Relaxed structures: La2MnFeSi2

In La2MnFeSi2, every La atom was replaced by Sc or Gd. Each began in the structure of La2MnFeSi2, and the atoms and the lattice relaxed within its symmetry.

Sc2MnFeSi2 (P-4m2), held on the lattice of La2MnFeSi2, relaxed in PBEsol (VASP):
{"group": "P-4m2", "cell": {"a": 4.054, "c": 7.096}, "sites": [["Fe", "1b", 0.5, 0.5, 0], ["Mn", "1a", 0, 0, 0], ["Sc", "2g", 0, 0.5, 0.2523], ["Si", "2g", 0, 0.5, 0.8368]]}
